Crystal record: CuAlTi2O6 (R3)

The starting structure is that of NiTiO3 (R-3), with Ni replaced by equal parts of Cu and Al in one ordered arrangement.

The DFT code relaxed the cell in PBE, with the DFT code's soft PAW datasets, plane waves to 420 eV, Gaussian smearing of 0.02 eV. That geometry also served for the hybrid HSE06. A copy was also relaxed with the machine-learned potential MACE-MPA-0+D3(BJ) and r2SCAN.

Computing times, on virtual CPUs of a shared Intel Xeon (Granite Rapids) server
Method | k-points | One run
PBE | 7×7×7 | 97 s on 1 CPU
r2SCAN | 7×7×7 | 54 s on 1 CPU
HSE06 | 4×4×4 | 4.4 min on 1 CPU
MACE-MPA-0+D3(BJ) | n/a | under 1 s on 1 CPU
One run is the wall time to compute the 10-atom cell from scratch, at fixed geometry with those k-points, plus any analysis of its bands, orbitals and charges, which differs between methods.

{"space_group": "R3 (No. 146, hexagonal axes)", "abc_angstrom": [5.054, 5.054, 13.63], "angles": [90, 90, 120], "sites": [["O", "9b", 0.3092, 0.0404, 0.2527], ["O", "9b", 0.0029, 0.6554, 0.0894], ["Al", "3a", 0, 0, 0.3511], ["Ti", "3a", 0, 0, 0.1423], ["Ti", "3a", 0, 0, 0.8532], ["Cu", "3a", 0, 0, 0.6271]]}

Ti has 6 O at 1.89 to 2.13 Å; Al has 6 O at 1.91 to 1.99 Å; Cu has 6 O at 2.03 to 2.42 Å.

Property | PBE | HSE06 | MACE-MPA-0+D3(BJ) | r2SCAN
Band gap (eV) | 1.03 | 2.22 | n/a | 1.12
Formation energy (eV/atom) | −2.537 | n/a | −2.733 | −2.819
Volume per atom (Å³) | 10.05 | n/a | 9.90 | 9.78
Bulk modulus (GPa) | 186 | n/a | 201 | n/a
Shear modulus (GPa) | 75 | n/a | 79 | n/a
Highest TO phonon at Γ (cm⁻¹) | 692 | n/a | 695 | n/a

In PBE the gap is direct; the valence edge is mainly Cu d; the conduction edge is mainly Ti d.

At 0 K, PBE finds no imaginary vibration at the zone centre.